Relaxed structures from a DFT study of Sb on Ca's site in CaF2 (Fm-3m)

They can include metastable forms and reference structures, such as a clean host or a free molecule. Learned potentials proposed many of the starting structures, and made any amorphous part.

A periodic cell (Ca19F40Sb, charge +3), relaxed in r2SCAN:
60
Lattice="-2.7192 5.4383 8.1575 8.1575 5.4383 2.7192 -8.1575 5.4383 -2.7192" pbc="T T T"
Sb -8.156 5.44 -2.715
F -6.973 6.607 -1.546
F -4.202 4.071 -1.331
F -4.196 6.808 -1.33
Ca -2.783 2.808 0.024
Ca 0.002 5.44 0.001
Ca -2.782 8.072 0.023
Ca -5.393 5.44 0.094
F -1.196 9.712 1.16
F 1.15 9.689 1.186
F -6.803 6.816 1.269
F -1.35 4.041 1.406
F 1.406 4.035 1.351
F -4.068 4.098 1.425
F -4.066 6.779 1.426
F -1.35 6.843 1.406
F 1.406 6.839 1.353
F -3.991 9.5 1.355
Ca 2.797 5.438 2.706
Ca -5.436 8.158 2.718
Ca 0.023 2.807 2.783
Ca -2.706 5.439 2.797
Ca 0.024 8.071 2.785
Ca -2.812 10.877 2.764
F 6.995 6.629 3.891
F -1.387 9.508 3.956
F 1.356 9.501 3.99
F -1.387 12.246 3.959
F 1.425 4.099 4.069
F 1.427 6.78 4.069
F 4.173 6.816 4.074
F -6.884 9.498 4.084
F -4.143 9.537 4.091
F -4.144 12.218 4.089
F -1.331 4.07 4.202
F -4.072 6.816 4.172
F -1.329 6.807 4.2
F -9.68 9.713 4.28
Ca 0.095 5.44 5.394
Ca -2.739 8.246 5.374
Ca 2.719 8.158 5.44
Ca -0.011 10.877 5.362
Ca -2.742 13.508 5.374
Ca -5.514 10.878 5.452
F 1.349 9.535 6.733
F 1.351 12.219 6.733
F 1.267 6.815 6.805
F -4.124 9.472 6.807
F -1.367 9.478 6.753
F -4.123 12.277 6.808
F -1.367 12.282 6.752
F 4.085 9.501 6.888
F -3.9 6.605 6.985
F -1.557 6.628 6.985
Ca 0.066 8.245 8.136
Ca 2.674 10.875 8.064
Ca 0.064 13.508 8.137
F 1.486 9.509 9.49
F 1.48 12.247 9.488
F 4.291 9.691 9.693

A periodic cell (Ca19F40Sb, charge +1), relaxed in r2SCAN:
60
Lattice="-2.7192 5.4383 8.1575 8.1575 5.4383 2.7192 -8.1575 5.4383 -2.7192" pbc="T T T"
F -6.847 6.771 -1.393
F -4.123 4.078 -1.348
F -4.125 6.799 -1.348
Ca -2.753 2.749 0.006
Ca -5.441 5.437 0.032
Ca -0.013 5.44 0
Ca -2.752 8.129 0.005
F -6.814 6.807 1.336
F -1.341 9.547 1.325
F 1.313 9.546 1.33
F -4.089 4.087 1.377
F -1.371 4.071 1.372
F 1.36 4.07 1.358
F -4.089 6.791 1.377
F -1.372 6.806 1.373
F 1.36 6.805 1.358
F -4.072 9.509 1.356
Ca -0.011 2.752 2.741
Ca -2.724 5.439 2.745
Ca 2.733 5.44 2.711
Sb 8.147 5.434 2.716
Ca -0.007 8.128 2.737
Ca -5.452 8.159 2.721
Ca -2.767 10.877 2.73
F 6.822 6.766 4.04
F -1.384 9.517 4.046
F -1.384 12.237 4.045
F -1.363 4.078 4.109
F 1.364 4.088 4.075
F -4.09 6.805 4.101
F -1.36 6.802 4.112
F 1.362 6.79 4.076
F 4.088 6.806 4.076
F -9.562 9.546 4.113
F -6.831 9.511 4.082
F -4.108 9.526 4.081
F 1.343 9.51 4.059
F -4.108 12.23 4.082
Ca 0.016 5.436 5.428
Ca -2.739 8.189 5.416
Ca 2.706 8.157 5.439
Ca -5.474 10.876 5.444
Ca -0.019 10.879 5.415
Ca -2.735 13.567 5.42
F -4.053 6.767 6.833
F -1.406 6.771 6.835
F 1.324 6.805 6.801
F -4.106 9.508 6.8
F -1.375 9.508 6.784
F 1.344 9.524 6.78
F 4.068 9.509 6.819
F -4.107 12.245 6.8
F -1.375 12.243 6.783
F 1.344 12.231 6.782
Ca 2.693 10.877 8.126
Ca 0.009 8.19 8.152
Ca 0.004 13.568 8.151
F 1.378 9.515 9.506
F 4.1 9.546 9.548
F 1.379 12.24 9.504

A periodic cell (Ca19F40Sb, charge -1), relaxed in r2SCAN:
60
Lattice="-2.7192 5.4383 8.1575 8.1575 5.4383 2.7192 -8.1575 5.4383 -2.7192" pbc="T T T"
F -5.86 7.731 -0.4
Ca -2.78 2.746 -0.019
Ca -5.434 5.53 0.007
Ca -2.747 8.165 -0.024
Sb 0.178 0.241 0.191
F -1.392 4.035 1.335
F -4.117 4.096 1.316
F 1.246 4.228 1.321
F 4.027 4.153 1.346
F -1.36 6.776 1.333
F -4.035 6.774 1.388
F 4.067 6.801 1.375
F 1.355 6.858 1.353
F -4.103 9.533 1.356
F 1.362 9.523 1.367
F -6.887 6.693 1.512
F -1.441 9.447 1.504
Ca 0.077 2.706 2.717
Ca -2.701 5.415 2.694
Ca 2.686 5.416 2.706
Ca -5.45 8.119 2.663
Ca -0.019 8.141 2.723
Ca -2.759 10.864 2.731
F -1.34 4.07 4.037
F -9.368 9.436 4.002
F -4.069 9.484 4.047
F 1.338 4.09 4.108
F -4.073 6.785 4.065
F -1.365 6.787 4.055
F 1.345 6.789 4.068
F 4.038 6.806 4.078
F 6.696 6.783 4.077
F -6.739 9.497 4.059
F -1.368 9.511 4.131
F 1.342 9.493 4.065
F -4.1 12.236 4.057
F -1.375 12.215 4.054
Ca 0.018 5.417 5.414
Ca -2.738 8.156 5.411
Ca 2.696 8.164 5.433
Ca -5.412 10.855 5.393
Ca -2.705 13.594 5.421
Ca -0.031 10.821 5.491
F -1.364 6.765 6.714
F 4.102 9.522 6.695
F -6.647 12.168 6.717
F 1.323 6.793 6.781
F -4.113 6.917 6.779
F -1.38 9.447 6.831
F -6.833 9.524 6.771
F -4.1 9.52 6.771
F 1.356 9.495 6.817
F -4.02 12.172 6.763
F -1.345 12.196 6.796
F 1.372 12.221 6.838
Ca -2.754 10.888 8.128
Ca 0.022 13.571 8.141
Ca 2.737 10.874 8.158
Ca -0.001 8.158 8.268
F 3.829 9.25 9.242

A periodic cell (Ca19F40Sb, charge -3), relaxed in r2SCAN:
60
Lattice="-2.7192 5.4383 8.1575 8.1575 5.4383 2.7192 -8.1575 5.4383 -2.7192" pbc="T T T"
F -6.624 6.942 -1.201
Ca -2.711 2.667 -0.118
Ca -5.432 5.441 -0.013
Ca -2.73 8.22 0.074
F -1.321 6.678 1.213
F -1.314 4.047 1.3
F -4.045 4.052 1.29
F -4.098 6.774 1.303
F -4.31 9.546 1.345
F 1.364 4.112 1.406
F 4.021 4.086 1.366
F -6.75 6.81 1.446
F 1.277 6.782 1.394
F 3.853 6.796 1.393
F 1.577 9.317 1.6
F -2.268 8.593 2.29
Ca -2.658 5.419 2.612
Sb 7.201 5.426 2.707
Ca 2.669 5.468 2.741
Ca -0.068 8.192 2.711
Ca -2.719 10.78 2.652
Ca 0.074 2.725 2.754
Ca -5.36 8.136 2.806
F -3.992 6.643 3.939
F -9.36 9.378 3.904
F -1.338 4.069 3.993
F -1.316 6.713 4.012
F -3.997 12.206 4.043
F 1.313 4.087 4.137
F 1.339 6.842 4.104
F 4.04 6.814 4.091
F -6.725 9.553 4.088
F -4.032 9.561 4.085
F -1.274 12.2 4.131
F 1.398 9.549 4.172
F 6.7 7 4.327
F -1.264 9.562 4.26
Ca -2.731 8.116 5.397
Ca 2.761 8.165 5.441
Ca -2.639 13.563 5.377
Ca 0.003 5.45 5.469
Ca -5.34 10.856 5.47
Ca 0.056 10.879 5.506
F -4.974 7.737 5.828
F -1.103 7.037 6.575
F 4.157 9.475 6.685
F 1.492 6.786 6.824
F -6.726 9.6 6.796
F -3.909 9.612 6.833
F -3.994 12.237 6.76
F -1.309 12.229 6.834
F 1.35 12.247 6.807
F -6.688 12.252 6.792
F 1.447 9.521 6.851
F -1.254 9.571 6.891
Ca 0.036 8.13 8.176
Ca -2.645 10.878 8.151
Ca 2.703 10.977 8.223
Ca 0.011 13.664 8.171
F 3.97 9.302 9.225

A periodic cell (Ca19F40Sb, charge -2, atomic moments summing to 0.5 μB), relaxed in r2SCAN:
60
Lattice="-2.7192 5.4383 8.1575 8.1575 5.4383 2.7192 -8.1575 5.4383 -2.7192" pbc="T T T"
Sb -7.986 5.619 -2.071
F -5.764 7.824 -0.32
Ca -2.773 2.748 -0.058
Ca -2.811 8.151 -0.059
Ca -5.444 5.556 0.01
F -4.124 4.095 1.298
F -1.4 4.06 1.304
F 1.221 4.198 1.31
F -1.358 6.701 1.281
F 1.329 6.828 1.324
F -4.205 9.591 1.336
F -4.029 6.769 1.38
F 4.022 6.797 1.366
F 1.556 9.409 1.41
F -6.859 6.715 1.54
F -1.802 9.104 1.706
Ca 0.095 2.706 2.743
Ca -2.7 5.405 2.668
Ca 2.648 5.414 2.683
Ca -5.428 8.14 2.651
Ca -0.036 8.145 2.701
Ca -2.739 10.868 2.717
F -1.363 4.065 4.018
F -4.07 6.779 4.028
F -1.377 6.766 3.989
F 1.324 6.801 4.048
F 4.019 6.811 4.05
F -9.378 9.42 3.972
F -6.727 9.483 4.048
F -4.047 9.486 4.034
F -4.053 12.243 4.041
F 1.294 4.112 4.122
F 6.633 6.949 4.126
F 1.345 9.501 4.073
F -1.356 12.215 4.083
F -1.348 9.512 4.179
Ca -0.011 5.441 5.438
Ca -2.72 8.123 5.429
Ca 2.703 8.155 5.41
Ca -5.384 10.845 5.372
Ca -2.704 13.615 5.432
Ca -0.019 10.822 5.493
F -1.152 6.992 6.581
F -4.189 6.912 6.704
F -6.761 9.524 6.736
F -4.067 9.523 6.75
F 4.089 9.517 6.7
F -6.681 12.14 6.674
F -4.043 12.187 6.737
F 1.432 6.756 6.757
F -1.374 9.533 6.849
F 1.36 9.469 6.807
F -1.347 12.214 6.787
F 1.386 12.207 6.837
Ca -2.757 10.887 8.106
Ca 0.036 13.569 8.105
Ca -0.028 8.144 8.248
Ca 2.753 10.872 8.156
F 3.875 9.302 9.305
F 1.31 9.603 9.466

A periodic cell (Ca19F40Sb, atomic moments summing to 0.6 μB), relaxed in r2SCAN:
60
Lattice="-2.7192 5.4383 8.1575 8.1575 5.4383 2.7192 -8.1575 5.4383 -2.7192" pbc="T T T"
Sb -8.151 5.439 -2.711
F -4.093 4.083 -1.358
F -6.522 7.084 -1.072
Ca -2.74 2.75 0.008
Ca 0.007 5.447 0.007
Ca -5.414 5.476 0.037
Ca -2.731 8.137 -0.019
F -4.074 4.093 1.338
F -1.368 4.08 1.376
F 3.999 4.104 1.383
F 1.319 4.186 1.368
F -4.072 6.804 1.38
F -1.351 6.819 1.363
F 4.107 6.803 1.374
F 1.377 6.85 1.369
F -4.058 9.522 1.37
F -1.354 9.529 1.41
F 1.356 9.527 1.361
F -6.811 6.792 1.469
Ca -2.702 5.447 2.721
Ca 2.722 5.452 2.724
Ca 0.007 8.146 2.746
Ca -5.429 8.157 2.732
Ca -2.743 10.884 2.741
Ca 0.029 2.757 2.755
F -1.339 4.093 4.109
F 1.385 4.09 4.094
F -4.066 6.808 4.099
F -1.346 6.805 4.08
F 1.364 6.805 4.086
F 4.076 6.812 4.09
F 6.766 6.803 4.083
F -9.467 9.528 4.09
F -6.78 9.519 4.083
F -4.069 9.524 4.086
F -1.357 9.525 4.09
F 1.363 9.519 4.074
F -4.087 12.238 4.078
F -1.364 12.238 4.064
Ca 0.041 5.447 5.431
Ca -2.71 8.184 5.424
Ca 2.724 8.172 5.439
Ca -5.426 10.876 5.448
Ca -2.732 13.572 5.416
Ca -0.002 10.883 5.451
F 4.108 9.535 6.705
F -4.062 6.808 6.806
F -1.349 6.802 6.764
F 1.357 6.809 6.802
F -4.081 9.481 6.804
F -1.354 9.514 6.809
F 1.367 9.526 6.794
F -4.024 12.147 6.803
F -6.702 12.22 6.791
F 1.37 12.239 6.834
F -1.336 12.254 6.796
Ca 2.709 10.857 8.134
Ca 0.025 8.191 8.192
Ca 0.037 13.578 8.166
F 3.819 9.251 9.247

A periodic cell (Ca19F40Sb, charge +2, atomic moments summing to 1 μB), relaxed in r2SCAN:
60
Lattice="-2.7192 5.4383 8.1575 8.1575 5.4383 2.7192 -8.1575 5.4383 -2.7192" pbc="T T T"
F -6.91 6.689 -1.471
F -4.149 4.072 -1.337
F -4.148 6.807 -1.337
Sb 0.001 0.001 0.001
Ca -2.751 2.768 0.016
Ca 0.001 5.439 0.001
Ca -2.751 8.111 0.015
Ca -5.416 5.44 0.052
F -1.25 9.628 1.244
F 1.242 9.622 1.25
F -6.8 6.811 1.307
F -4.072 4.092 1.396
F -1.352 4.056 1.391
F 1.391 4.054 1.354
F -4.071 6.786 1.397
F -1.353 6.825 1.391
F 1.391 6.823 1.354
F -4.026 9.506 1.357
Ca 2.768 5.439 2.708
Ca -5.437 8.158 2.719
Ca -2.77 10.877 2.741
Ca 0.016 2.768 2.752
Ca -2.708 5.439 2.768
Ca 0.015 8.11 2.753
F 6.913 6.695 3.964
F -1.38 9.51 4.008
F 1.358 9.507 4.027
F -1.381 12.245 4.008
F 1.397 4.093 4.073
F -4.075 6.81 4.133
F 1.398 6.786 4.073
F 4.133 6.81 4.076
F -6.849 9.505 4.082
F -4.114 9.531 4.086
F -4.115 12.224 4.085
F -1.337 4.071 4.151
F -1.336 6.806 4.151
F -9.624 9.628 4.196
Ca 0.053 5.439 5.418
Ca -2.732 8.207 5.406
Ca 2.72 8.158 5.439
Ca -0.01 10.878 5.391
Ca -2.734 13.548 5.406
Ca -5.485 10.877 5.45
F 1.307 6.81 6.802
F -4.108 9.491 6.805
F -1.364 9.495 6.768
F 1.353 9.53 6.762
F 1.354 12.224 6.762
F -4.108 12.261 6.806
F -1.365 12.263 6.768
F -3.965 6.69 6.91
F -1.473 6.695 6.914
F 4.083 9.506 6.851
Ca 0.034 8.206 8.144
Ca 2.699 10.877 8.107
Ca 0.034 13.548 8.144
F 1.432 9.51 9.496
F 1.431 12.245 9.495
F 4.198 9.622 9.628

A periodic cell (Ca19F40Sb, charge -5), relaxed in r2SCAN:
60
Lattice="-2.7192 5.4383 8.1575 8.1575 5.4383 2.7192 -8.1575 5.4383 -2.7192" pbc="T T T"
F -3.969 4.129 -1.308
F -3.97 6.745 -1.311
F -6.533 7.06 -1.005
Ca -2.651 2.598 -0.08
Ca -2.655 8.276 -0.075
Ca -5.425 5.435 0.025
Ca 0.01 5.439 0.121
F -4.118 4.007 1.28
F -1.435 4.09 1.261
F -1.43 6.788 1.264
F -4.117 6.868 1.277
F -4.167 9.543 1.416
F 1.213 4.121 1.535
F 3.851 4.097 1.477
F -6.809 6.752 1.526
F 1.223 6.76 1.527
F 3.861 6.767 1.475
F -1.605 9.278 1.706
F 1.622 9.259 1.705
Ca -2.744 5.437 2.563
Ca -0.015 2.675 2.849
Ca 2.623 5.438 2.798
Ca -5.483 8.176 2.826
Ca -0.012 8.2 2.845
Ca -2.71 10.877 2.769
F -8.621 8.664 3.222
F -4.051 6.748 3.835
F -1.411 4.134 3.86
F -1.414 6.746 3.859
F 3.992 6.77 4.136
F -3.999 9.517 4.088
F -3.999 12.238 4.092
F 1.349 4.088 4.171
F 1.347 6.785 4.166
F -6.622 9.606 4.212
F -1.367 9.574 4.245
F 1.348 9.562 4.242
F -1.367 12.182 4.251
F 6.549 7.041 4.429
Ca -0.12 5.441 5.484
Ca -2.708 8.035 5.462
Ca 2.672 8.136 5.54
Ca -5.28 10.873 5.542
Ca -2.709 13.722 5.469
Ca -0.046 10.873 5.623
F -4.968 7.652 5.892
F -0.46 7.659 5.932
F 4.109 9.56 6.557
F 1.536 6.705 6.93
F 1.37 9.547 6.878
F -3.898 9.58 6.853
F -3.904 12.173 6.856
F 1.366 12.203 6.876
F -1.334 9.597 7.058
F -1.337 12.159 7.052
Sb -2.747 5.438 7.265
Ca 0.021 8.072 8.149
Ca 2.817 10.878 8.153
Ca 0.028 13.674 8.155
F 3.191 8.671 8.62

A periodic cell (Ca19F40Sb, charge -4, atomic moments summing to 0.4 μB), relaxed in r2SCAN:
60
Lattice="-2.7192 5.4383 8.1575 8.1575 5.4383 2.7192 -8.1575 5.4383 -2.7192" pbc="T T T"
F -4.011 4.117 -1.302
F -4.011 6.756 -1.305
F -6.636 6.964 -1.126
Ca -2.666 2.62 -0.066
Ca -2.672 8.253 -0.062
Ca -5.451 5.437 0.022
Ca 0.019 5.438 0.138
F -4.112 4.018 1.294
F -1.406 4.07 1.307
F -1.403 6.806 1.309
F -4.11 6.854 1.294
F -4.137 9.53 1.42
F 1.261 4.1 1.52
F 3.876 4.118 1.472
F -6.802 6.766 1.489
F 1.268 6.779 1.514
F 3.883 6.751 1.472
F -1.522 9.353 1.619
F 1.519 9.354 1.586
Ca -2.739 5.436 2.586
Ca -0.015 2.686 2.827
Ca 2.642 5.436 2.814
Ca -5.459 8.161 2.832
Ca -0.015 8.19 2.824
Ca -2.696 10.876 2.754
F -8.676 8.715 3.289
F -1.414 4.136 3.908
F -4.031 6.735 3.886
F -1.417 6.741 3.908
F 4.021 6.781 4.139
F -3.99 9.526 4.096
F -3.991 12.226 4.1
F 1.359 4.079 4.173
F 1.359 6.795 4.168
F 1.355 9.546 4.206
F -6.62 9.599 4.21
F -1.357 9.562 4.214
F -1.358 12.193 4.219
F 6.634 6.963 4.342
Ca -0.047 5.44 5.49
Ca -2.708 8.102 5.469
Ca 2.698 8.151 5.547
Ca -2.709 13.654 5.474
Ca -5.301 10.874 5.552
Ca -0.04 10.874 5.589
F -4.956 7.644 5.909
F -0.509 7.611 5.996
F 4.129 9.572 6.605
F 1.538 6.713 6.928
F 1.357 9.543 6.856
F -3.928 9.586 6.887
F -3.934 12.167 6.89
F 1.351 12.208 6.856
F -1.359 9.601 7.023
F -1.363 12.153 7.017
Sb -2.798 5.445 7.302
Ca 0.028 8.108 8.166
Ca 2.721 10.878 8.163
Ca 0.031 13.641 8.17
F 3.207 8.682 8.64

A periodic cell (Ca19F40Sb, charge +3), relaxed in r2SCAN:
60
Lattice="-2.7192 5.4383 8.1575 8.1575 5.4383 2.7192 -8.1575 5.4383 -2.7192" pbc="T T T"
F -6.779 6.185 -1.493
F -4.251 4.074 -1.276
F -4.169 6.841 -1.277
Sb -0.003 0.012 0.013
Ca 0 5.438 0.032
Ca -2.761 2.797 0.064
Ca -2.739 8.099 0.051
Ca -5.317 5.461 0.19
F -0.851 1.546 1.027
F 0.77 9.326 1.038
F -1.474 10.135 1.112
F -6.798 6.832 1.288
F 1.42 3.966 1.378
F 1.424 6.737 1.394
F -4.029 9.467 1.4
F -4.037 4.079 1.493
F -1.351 4.142 1.468
F -4.025 6.788 1.49
F -1.34 6.914 1.458
Ca 2.836 5.412 2.722
Ca 0.015 2.836 2.818
Ca -5.439 8.152 2.755
Ca -2.882 10.852 2.833
Ca -2.691 5.456 2.862
Ca 0.055 8.017 2.853
F -1.385 9.484 3.945
F -1.408 12.229 3.933
F 1.376 9.506 3.987
F 1.44 4.099 4.083
F 1.487 6.771 4.106
F 4.218 6.803 4.104
F -6.855 9.469 4.115
F -4.197 12.211 4.125
F -4.075 6.831 4.212
F -4.161 9.534 4.152
F -1.331 4.051 4.268
F -1.308 6.788 4.291
F -9.456 10.079 4.331
Ca 0.16 5.418 5.399
Ca -2.732 8.266 5.412
Ca -0.022 10.893 5.354
Ca -2.767 13.469 5.375
Ca 2.726 8.163 5.471
Ca -5.551 10.858 5.511
F 1.327 9.52 6.723
F 1.312 12.219 6.739
F 1.235 6.802 6.841
F -4.132 9.417 6.845
F -1.36 9.578 6.752
F -4.134 12.191 6.835
F -1.376 12.346 6.764
F 4.07 9.507 6.939
F -4.072 6.285 6.968
F -3.589 14.838 7.103
F -1.807 6.96 7.176
Ca 2.618 10.892 8.042
Ca 0.056 8.237 8.154
Ca 0.018 13.53 8.173
F 1.527 9.518 9.501
F 1.452 12.275 9.502

A periodic cell (Ca19F40Sb, atomic moments summing to 0.6 μB), relaxed in r2SCAN:
60
Lattice="-2.7192 5.4383 8.1575 8.1575 5.4383 2.7192 -8.1575 5.4383 -2.7192" pbc="T T T"
F -6.812 6.739 -1.386
F -4.12 6.792 -1.351
Ca -2.757 2.741 -0.012
Ca -5.43 5.416 0.032
Ca -0.012 5.439 0
Ca -2.776 8.122 0.024
F -1.386 6.704 1.321
F -6.808 6.805 1.339
F -4.199 9.524 1.347
F -1.373 4.017 1.378
F 1.359 4.033 1.372
F -4.09 4.078 1.37
F -4.103 6.789 1.369
F 1.321 6.764 1.351
F 4.014 6.793 1.361
F 1.492 9.426 1.446
F -1.642 9.28 1.584
Ca -0.012 2.732 2.738
Ca -2.728 5.432 2.725
Ca 2.695 5.436 2.708
Sb 8.144 5.44 2.718
Ca -0.028 8.143 2.723
Ca -5.462 8.16 2.72
Ca -2.774 10.843 2.742
F 6.777 6.746 4.029
F -1.378 6.782 4.006
F -1.371 12.243 4.045
F -1.374 4.073 4.112
F 1.312 4.08 4.072
F -4.091 6.796 4.055
F 1.363 6.803 4.074
F 4.079 6.801 4.081
F -6.824 9.515 4.076
F -4.108 9.513 4.083
F 1.343 9.52 4.104
F -9.522 9.57 4.127
F -4.057 12.236 4.085
F -1.369 9.534 4.151
Ca 0.029 5.472 5.415
Ca -2.717 8.172 5.435
Ca 2.717 8.156 5.438
Ca -5.439 10.88 5.449
Ca -0.018 10.884 5.433
Ca -2.733 13.585 5.42
F -1.103 7.036 6.573
F -4.239 6.889 6.713
F 1.453 6.792 6.81
F -6.76 9.523 6.797
F 1.358 9.527 6.788
F 4.063 9.511 6.818
F -4.066 9.551 6.807
F -1.359 9.612 6.836
F 1.344 12.237 6.788
F -4.104 12.282 6.785
F -1.371 12.299 6.779
Ca 0.031 8.194 8.133
Ca 2.684 10.899 8.125
Ca 0.011 13.575 8.17
F 1.374 9.523 9.509
F 4.066 9.576 9.541

A periodic cell (Ca19F40Sb, charge -1), relaxed in r2SCAN:
60
Lattice="-2.7192 5.4383 8.1575 8.1575 5.4383 2.7192 -8.1575 5.4383 -2.7192" pbc="T T T"
F -6.619 6.981 -1.347
Ca -2.773 2.743 -0.077
Ca -2.773 8.107 -0.078
Ca -5.434 5.425 0.035
Ca -0.002 5.424 0
Sb -0.008 10.866 0.953
F -4.083 4.07 1.33
F -1.372 4.082 1.34
F -4.085 6.781 1.331
F -1.372 6.768 1.339
F 1.323 4.089 1.372
F 4.009 4.078 1.353
F -6.766 6.822 1.381
F 1.323 6.761 1.373
F 4.01 6.769 1.354
F -1.564 9.323 1.386
F 1.534 9.31 1.37
F -4.122 9.515 1.359
Ca -2.713 5.426 2.693
Ca 2.689 5.424 2.72
Ca -5.412 8.153 2.721
Ca -0.017 2.748 2.775
Ca -0.016 8.099 2.776
Ca -2.749 10.865 2.784
F -1.373 4.092 4.043
F -4.062 6.779 4.02
F -1.374 6.757 4.045
F -9.356 9.356 3.966
F 1.342 4.073 4.099
F 1.342 6.775 4.099
F 4.034 6.777 4.076
F 6.59 6.969 4.106
F -6.721 9.502 4.078
F -4.056 9.497 4.092
F -1.39 9.462 4.117
F 1.391 9.466 4.1
F -4.059 12.232 4.091
F -1.39 12.263 4.119
Ca 2.744 8.136 5.439
Ca -5.414 10.862 5.435
Ca -0.004 10.864 5.376
Ca -0.022 5.424 5.487
Ca -2.721 8.096 5.487
Ca -2.72 13.63 5.486
F -4.25 6.929 6.675
F -1.201 6.929 6.683
F 4.097 9.508 6.739
F 1.437 6.788 6.797
F -6.79 9.529 6.764
F -4.066 9.538 6.798
F 1.388 9.528 6.762
F -1.35 9.555 6.797
F -6.79 12.198 6.762
F -4.065 12.186 6.797
F -1.349 12.17 6.798
F 1.391 12.197 6.763
Ca 0.039 8.201 8.075
Ca 0.04 13.524 8.078
Ca 2.753 10.861 8.168
F 3.91 9.36 9.392

A periodic cell (Ca19F40Sb, charge -1), relaxed in r2SCAN:
60
Lattice="-2.7192 5.4383 8.1575 8.1575 5.4383 2.7192 -8.1575 5.4383 -2.7192" pbc="T T T"
F -4.06 6.793 -1.34
F -6.756 6.844 -1.191
Ca -2.731 2.732 -0.002
Ca -5.413 5.452 0.035
Ca -2.709 8.179 0.004
Sb -0.041 10.84 0.022
F -4.083 4.076 1.339
F -1.357 6.67 1.251
F -4.24 9.58 1.304
F -1.362 4.055 1.361
F 1.354 4.091 1.395
F -6.782 6.809 1.427
F -4.085 6.816 1.357
F 1.332 6.833 1.351
F 4.031 6.802 1.357
F 1.49 9.53 1.377
F -1.996 8.902 1.987
Ca -2.725 5.442 2.678
Ca 2.68 5.467 2.696
Ca -5.416 8.183 2.72
Ca -0.032 8.169 2.725
Ca -2.714 10.863 2.709
Ca 0.001 2.749 2.755
F -1.382 6.746 3.944
F -1.385 4.082 4.08
F 1.312 4.09 4.099
F -4.083 6.796 4.075
F 1.351 6.8 4.079
F 4.08 6.813 4.066
F 6.799 6.884 4.09
F -9.502 9.418 4.054
F -6.787 9.511 4.09
F -4.072 9.527 4.082
F 1.371 9.525 4.075
F -4.027 12.227 4.052
F -1.327 12.232 4.066
F -1.319 9.57 4.237
Ca 0.001 5.442 5.444
Ca 2.709 8.141 5.431
Ca -2.694 8.152 5.427
Ca -2.707 13.569 5.392
Ca -5.397 10.865 5.459
Ca 0.019 10.882 5.479
F -0.831 7.304 6.29
F 4.068 9.512 6.728
F -4.222 6.799 6.773
F 1.512 6.752 6.845
F -6.753 9.523 6.796
F -4.052 9.496 6.799
F 1.369 9.501 6.795
F -4.063 12.242 6.761
F -1.348 12.254 6.79
F 1.373 12.25 6.815
F -1.347 9.629 6.899
Ca 2.698 10.873 8.116
Ca 0.006 8.151 8.172
Ca -2.712 10.874 8.151
Ca 0.015 13.593 8.154
F 4.063 9.495 9.344
F 1.363 9.535 9.502

A periodic cell (Ca19F40Sb, charge -2, atomic moments summing to 0.5 μB), relaxed in r2SCAN:
60
Lattice="-2.7192 5.4383 8.1575 8.1575 5.4383 2.7192 -8.1575 5.4383 -2.7192" pbc="T T T"
F -6.564 7.148 -1.016
Ca -5.436 5.481 -0.094
Ca -2.765 2.769 -0.015
Ca -2.707 8.241 -0.025
F -4.108 4.146 1.297
F 3.975 4.149 1.349
F -1.414 4.171 1.28
F 1.283 4.179 1.318
F -1.382 6.813 1.311
F 1.287 6.813 1.311
F 3.981 6.845 1.347
F -4.097 6.859 1.304
F -4.172 9.589 1.309
F -6.841 6.819 1.447
F -1.552 9.42 1.504
F 1.514 9.345 1.577
Ca -0.066 2.782 2.715
Ca -2.744 5.514 2.66
Ca 2.633 5.495 2.674
Ca -5.458 8.189 2.653
Ca -0.041 8.218 2.692
Ca -2.736 10.934 2.669
F -9.236 9.158 3.693
F -1.423 4.177 3.948
F 1.299 4.121 4.046
F -4.105 6.849 4.008
F 1.303 6.84 4.031
F 3.982 6.846 4.03
F -6.663 9.556 4
F -4.064 9.572 4.016
F -4.117 12.289 4.016
F -1.376 6.874 4.069
F -1.376 9.595 4.109
F 1.323 9.583 4.125
F -1.385 12.275 4.104
F 6.589 7.025 4.214
F -8.402 11.026 5.28
Ca 0.009 5.451 5.446
Ca -2.76 8.225 5.371
Ca 2.693 8.234 5.362
Ca -5.48 10.945 5.378
Ca -2.77 13.62 5.371
Ca -0.024 10.921 5.454
F -4.313 6.929 6.659
F 1.369 6.938 6.671
F -4.074 9.567 6.725
F 4.044 9.588 6.674
F -4.052 12.23 6.748
F -1.338 9.447 6.768
F -6.704 9.559 6.768
F 1.334 9.566 6.802
F -1.382 12.147 6.807
F -6.665 12.322 6.779
F 1.341 12.304 6.81
Sb -2.337 5.985 7.585
Ca -2.742 10.893 8.108
Ca 2.646 10.911 8.109
Ca -0.009 13.706 8.149
Ca 0.01 8.143 8.183
F 3.85 9.388 9.262
